Crystal record: Na2AcScSe4 (P2/m)

This crystal was built from Na2AcYSe4 (P2/m) by replacing Y by Sc.

How was it computed?
Our DFT code relaxed the cell in r2SCAN, with our DFT code's soft PAW datasets, plane waves to 590 eV, Gaussian smearing of 0.02 eV. That geometry also served for the hybrid HSE06 (VASP). A copy was also relaxed with PBEsol (our DFT code) and the machine-learned potential SevenNet-0.

Computing times, on virtual CPUs of a shared AMD EPYC server
Method | k-points | One run
r2SCAN (our DFT code) | 4×6×4 | 1.7 min on 1 CPU
PBEsol (our DFT code) | 4×6×4 | 70 s on 1 CPU
r2SCAN+SOC (our DFT code) | 4×6×4 | 2.5 min on 2 CPUs
mTASK (VASP) | 4×6×4 | not given
HSE06 (VASP) | 2×3×2 | not given
DD-RSH-CAM (our DFT code) | 2×3×2 | 2 min on 1 CPU
SevenNet-0 | n/a | under 1 s on 1 CPU
One run is the wall time to compute the 8-atom cell from scratch, at fixed geometry with those k-points, plus any analysis of its bands, orbitals and charges, which differs between methods. One run of DD-RSH-CAM (our DFT code) leaves out the run for its permittivity.

Spin-orbit coupling is left out of the properties listed below, though the crystal holds Ac.

What does the calculation predict?
Property | Method and value
Band gap (eV) | r2SCAN gives 2.01, HSE06 gives 2.58, PBEsol gives 1.57
Formation energy (eV/atom) | r2SCAN gives −1.868, PBEsol gives −1.589, SevenNet-0 gives −1.630
Volume per atom (Å³) | r2SCAN gives 26.95, PBEsol gives 26.21, SevenNet-0 gives 27.52
Mean static permittivity | r2SCAN gives 20.1, PBEsol gives 20.9
Bulk modulus (GPa) | PBEsol gives 39, SevenNet-0 gives 36
Harmonic-mean hole mass (m_e) | r2SCAN gives 0.52, PBEsol gives 0.44

In r2SCAN the gap is direct; the valence edge is mainly Se p; the conduction edge is mainly Sc d.

What is known of its stability?
At 0 K, r2SCAN finds no imaginary vibration at the zone centre.

Where are the atoms?
The crystal is monoclinic (P2/m). Its primitive cell in fractional coordinates:
a, b, c = 7.362, 4.224, 7.353 Å; α, β, γ = 90°, 109.44°, 90°
Na 0 0 0
Na 0 0.5 0.5
Se 0.2751 0 0.7827
Se 0.7249 0 0.2173
Se 0.2622 0.5 0.2223
Se 0.7378 0.5 0.7777
Sc 0.5 0.5 0
Ac 0.5 0 0.5

Na has 6 Se at 2.96 to 3.24 Å; Ac has 6 Se at 3.05 to 3.06 Å; Sc has 6 Se at 2.76 to 2.83 Å.